Relaxed structures: HfSnC2

Shear strain was applied to HfSnC2 between [010] and [001]. The strain is the decrease of the right angle between them, in hundredths of a radian. Indices refer to the conventional cell of the ordered crystal (Cm). On the hexagonal axes of the simpler crystal in which Sn and Hf aren't told apart, [001] is of the type <0001> and [010] is of the type <11-20>. Only the atoms relaxed in the strained cells.

HfSnC2 (Cm), +1.5% shear strain between [010] and [001], relaxed in PBE (VASP):
12
Lattice="0.0425 5.6614 -0.0001 5.4711 0.0375 3.1434 0.0001 0.0071 -6.2867" pbc="T T T"
Sn 3.687 5.67 -4.176
Hf 0.023 2.78 -2.104
Hf 3.66 2.801 -2.104
C 0.056 4.965 -2.071
C 3.676 4.987 -2.068
C 1.841 2.15 -1.077
C 5.483 2.226 -1.061
Hf 1.863 5.633 -1.048
Sn 5.508 5.685 -1.033
Sn 1.842 2.831 1.04
C 1.862 5.036 1.049
C 3.675 2.202 2.08

HfSnC2 (Cm), +3% shear strain between [010] and [001], relaxed in PBE (VASP):
12
Lattice="0.0849 5.6614 -0.0001 5.4711 0.0785 3.1434 0.0001 0.0071 -6.2867" pbc="T T T"
Sn 3.725 5.696 -4.176
Hf 0.041 2.784 -2.103
Hf 3.678 2.825 -2.105
C 0.098 4.968 -2.072
C 3.718 5.011 -2.066
C 1.859 2.163 -1.077
C 5.503 2.27 -1.06
Hf 1.903 5.647 -1.049
Sn 5.546 5.729 -1.033
Sn 1.861 2.845 1.039
C 1.901 5.049 1.048
C 3.694 2.226 2.08

HfSnC2 (Cm), +4.5% shear strain between [010] and [001], relaxed in PBE (VASP):
12
Lattice="0.1274 5.6614 -0.0001 5.471 0.1196 3.1434 0.0002 0.0071 -6.2867" pbc="T T T"
C 0.051 2.195 -4.202
Sn 3.764 5.721 -4.175
Hf 3.696 2.849 -2.105
C 0.14 4.97 -2.075
C 3.76 5.035 -2.065
C 1.877 2.176 -1.077
Hf 1.943 5.661 -1.049
Sn 5.584 5.773 -1.034
Sn 1.88 2.859 1.039
Hf 5.53 2.908 1.04
C 1.94 5.063 1.048
C 3.714 2.25 2.08
